Relaxed structures: TiSiC2

In TiSiC2, every Ti atom was replaced by Zr or Hf. Each began in the structure of TiSiC2, and the atoms and the lattice relaxed within its symmetry.

HfSiC2 (P63mc), held on the lattice of TiSiC2, relaxed in PBEsol (VASP):
{"group": "P6_3mc", "cell": {"a": 3.17, "c": 10.646}, "sites": [["C", "2a", 0, 0, 0.0173], ["C", "2b", "1/3", "2/3", 0.2358], ["Hf", "2b", "1/3", "2/3", 0.4344], ["Si", "2a", 0, 0, 0.1885]]}
